Computed properties of Ba5SrS5O (Cm)

This crystal was modelled from Ba5SrO6 (C2/m) by replacing 83.3% of the O by S in an ordered pattern.

Method
Structure relaxed by HSE06 in our DFT code. Also run on that structure: the hybrid PBE0-1/3+SOC (our DFT code). Relaxed separately: r2SCAN (our DFT code).

Computing times, on virtual CPUs of a shared AMD EPYC server
Method | k-points | One run
HSE06 (our DFT code) | 5×5×4 | 89 s on 6 CPUs
r2SCAN (our DFT code) | 5×5×4 | 2.7 min on 1 CPU
r2SCAN+D3(BJ)-ATM (our DFT code) | 5×5×4 | 86 s on 1 CPU
SCAN+rVV10 (VASP) | 5×5×4 | not given
PBE0-1/3+SOC (our DFT code) | 3×3×2 | 3.6 min on 4 CPUs
One run is the wall time to compute the 12-atom cell from scratch, at fixed geometry with those k-points, plus any analysis of its bands, orbitals and charges, which differs between methods.

The formation energy's elemental references include the S8 molecule. PBE0-1/3 is a global hybrid on PBE, with a third of exact exchange in place of PBE0's quarter. PBE0-1/3 typically makes a semiconductor's gap 1.1 eV too wide.

Structure
data_Ba5SrS5O
_symmetry_space_group_name_H-M 'Cm'
_symmetry_Int_Tables_number 8
_cell_length_a 7.692
_cell_length_b 13.197
_cell_length_c 7.644
_cell_angle_alpha 90
_cell_angle_beta 110.1
_cell_angle_gamma 90
loop_
_atom_site_label
_atom_site_fract_x
_atom_site_fract_y
_atom_site_fract_z
S1 0.25 0 0.7479
O1 0.6996 0 0.2509
S2 0.2447 0.3359 0.7432
S3 0.2534 0.1628 0.2541
Sr1 0.522 0 0.4755
Ba1 0.9994 0 0.9974
Ba2 0.0223 0.3479 0.0194
Ba3 0.4941 0.3379 0.4975

Sr has 1 O at 2.54 and 4 S at 3.06 to 3.07 Å.

Properties
Property | Method and value
Band gap (eV) | HSE06 gives 3.27, r2SCAN gives 2.62, PBE0-1/3+SOC gives 4.48
Formation energy (eV/atom) | HSE06 gives −2.297, r2SCAN gives −2.440
Volume per atom (Å³) | HSE06 gives 30.36, r2SCAN gives 30.34
Harmonic-mean hole mass (m_e) | HSE06 gives 0.65, r2SCAN gives 0.67

In HSE06 the gap is indirect.

Stability
At 0 K, the machine-learned potential SevenNet-0 finds no imaginary vibration at the zone centre. Its HSE06 energy of mixing from Ba5SrO6 and Ba5SrS6 in the C2/m structure is +60 meV/atom.